Relaxed structures: AuCu4Mg3Zn

In AuCu4Mg3Zn, every Au atom was replaced by Pd or Ag. Each began in the structure of AuCu4Mg3Zn, and the atoms and the lattice relaxed within its symmetry.

PdCu4Mg3Zn (Fmm2), relaxed in PBEsol:
{"group": "Fmm2", "cell": {"a": 3.728, "b": 11.736, "c": 11.616}, "sites": [["Cu", "8c", 0, 0.1713, 0.1736], ["Cu", "8c", 0, 0.1734, 0.8233], ["Mg", "4a", 0, 0, 0.3279], ["Mg", "8c", 0, 0.1625, 0.5028], ["Pd", "4a", 0, 0, 0.0053], ["Zn", "4a", 0, 0, 0.6674]]}

AgCu4Mg3Zn (Fmm2), relaxed in PBEsol:
{"group": "Fmm2", "cell": {"a": 3.799, "b": 11.91, "c": 11.586}, "sites": [["Ag", "4a", 0, 0, 0.0052], ["Cu", "8c", 0, 0.1727, 0.1748], ["Cu", "8c", 0, 0.1734, 0.8222], ["Mg", "4a", 0, 0, 0.3247], ["Mg", "8c", 0, 0.1656, 0.5031], ["Zn", "4a", 0, 0, 0.6698]]}
